Relaxed structures: PbHgSeTe

In PbHgSeTe, every Hg atom was replaced by Mg, Zn or Sn. Each began in the structure of PbHgSeTe, and the atoms and the lattice relaxed within its symmetry.

PbHgSeTe (P3m1), unstable to distortion according to a learned potential, relaxed in LDA (GPAW):
{"group": "P3m1", "cell": {"a": 4.316, "c": 8.52}, "sites": [["Hg", "1b", "1/3", "2/3", 0.4939], ["Pb", "1a", 0, 0, 0.0248], ["Se", "1a", 0, 0, 0.4018], ["Te", "1b", "1/3", "2/3", 0.8311]]}

PbMgSeTe (P3m1), unstable to distortion according to a learned potential, relaxed in LDA (GPAW):
{"group": "P3m1", "cell": {"a": 4.234, "c": 8.481}, "sites": [["Mg", "1b", "1/3", "2/3", 0.4882], ["Pb", "1a", 0, 0, 0.0264], ["Se", "1a", 0, 0, 0.4103], ["Te", "1b", "1/3", "2/3", 0.8267]]}

PbZnSeTe (P3m1), unstable to distortion according to a learned potential, relaxed in LDA (GPAW):
{"group": "P3m1", "cell": {"a": 4.045, "c": 8.5}, "sites": [["Pb", "1a", 0, 0, 0.0231], ["Se", "1a", 0, 0, 0.4217], ["Te", "1b", "1/3", "2/3", 0.8132], ["Zn", "1b", "1/3", "2/3", 0.4938]]}

PbSnSeTe (P3m1), unstable to distortion according to a learned potential, relaxed in LDA (GPAW) (doubtful):
{"group": "P3m1", "cell": {"a": 4.059, "c": 10.387}, "sites": [["Pb", "1a", 0, 0, 0.0256], ["Se", "1a", 0, 0, 0.3657], ["Sn", "1b", "1/3", "2/3", 0.5046], ["Te", "1b", "1/3", "2/3", 0.8558]]}

PbSnSeTe (P3m1), held on the lattice of PbHgSeTe, relaxed in LDA (GPAW):
{"group": "P3m1", "cell": {"a": 4.317, "c": 8.515}, "sites": [["Pb", "1a", 0, 0, 0.0325], ["Se", "1a", 0, 0, 0.3742], ["Sn", "1b", "1/3", "2/3", 0.5014], ["Te", "1b", "1/3", "2/3", 0.8436]]}
